Relaxed structures: Ba2GdNbO6

In Ba2GdNbO6, every Gd atom was replaced by Mn or La. Each began in the structure of Ba2GdNbO6, and the atoms and the lattice relaxed within its symmetry.

Ba2GdNbO6 (Fm-3m), spin-polarized, unstable to distortion according to a learned potential, relaxed in PBEsol (VASP):
{"group": "Fm-3m", "cell": {"a": 8.465}, "sites": [["Ba", "8c", 0.25, 0.25, 0.25], ["Gd", "4a", 0, 0, 0], ["Nb", "4b", 0, 0, 0.5], ["O", "24e", 0, 0, 0.2654]]}

Ba2GdNbO6 (Fm-3m), spin-polarized, unstable to distortion according to a learned potential, relaxed in r2SCAN (VASP):
{"group": "Fm-3m", "cell": {"a": 8.519}, "sites": [["Ba", "8c", 0.25, 0.25, 0.25], ["Gd", "4a", 0, 0, 0], ["Nb", "4b", 0, 0, 0.5], ["O", "24e", 0, 0, 0.2659]]}

Ba2GdNbO6 (Fm-3m), spin-polarized, unstable to distortion according to a learned potential, relaxed in TM (VASP):
{"group": "Fm-3m", "cell": {"a": 8.513}, "sites": [["Ba", "8c", 0.25, 0.25, 0.25], ["Gd", "4a", 0, 0, 0], ["Nb", "4b", 0, 0, 0.5], ["O", "24e", 0, 0, 0.2654]]}

Ba2MnNbO6 (Fm-3m), spin-polarized, not the ground state, unstable to distortion according to a learned potential, relaxed in PBEsol (VASP):
{"group": "Fm-3m", "cell": {"a": 8.031}, "sites": [["Ba", "8c", 0.25, 0.25, 0.25], ["Mn", "4a", 0, 0, 0], ["Nb", "4b", 0, 0, 0.5], ["O", "24e", 0, 0, 0.2517]]}

Ba2MnNbO6 (Fm-3m), spin-polarized, not the ground state, unstable to distortion according to a learned potential, relaxed in r2SCAN (VASP):
{"group": "Fm-3m", "cell": {"a": 8.101}, "sites": [["Ba", "8c", 0.25, 0.25, 0.25], ["Mn", "4a", 0, 0, 0], ["Nb", "4b", 0, 0, 0.5], ["O", "24e", 0, 0, 0.2531]]}

Ba2MnNbO6 (Fm-3m), spin-polarized, not the ground state, unstable to distortion according to a learned potential, relaxed in TM (VASP):
{"group": "Fm-3m", "cell": {"a": 8.091}, "sites": [["Ba", "8c", 0.25, 0.25, 0.25], ["Mn", "4a", 0, 0, 0], ["Nb", "4b", 0, 0, 0.5], ["O", "24e", 0, 0, 0.2523]]}

Ba2LaNbO6 (Fm-3m), unstable to distortion according to a learned potential, relaxed in PBEsol (VASP):
{"group": "Fm-3m", "cell": {"a": 8.637}, "sites": [["Ba", "8c", 0.25, 0.25, 0.25], ["La", "4a", 0, 0, 0], ["Nb", "4b", 0, 0, 0.5], ["O", "24e", 0, 0, 0.2702]]}

Ba2LaNbO6 (Fm-3m), unstable to distortion according to a learned potential, relaxed in r2SCAN (VASP):
{"group": "Fm-3m", "cell": {"a": 8.691}, "sites": [["Ba", "8c", 0.25, 0.25, 0.25], ["La", "4a", 0, 0, 0], ["Nb", "4b", 0, 0, 0.5], ["O", "24e", 0, 0, 0.2707]]}

Ba2LaNbO6 (Fm-3m), unstable to distortion according to a learned potential, relaxed in TM (VASP):
{"group": "Fm-3m", "cell": {"a": 8.687}, "sites": [["Ba", "8c", 0.25, 0.25, 0.25], ["La", "4a", 0, 0, 0], ["Nb", "4b", 0, 0, 0.5], ["O", "24e", 0, 0, 0.2702]]}
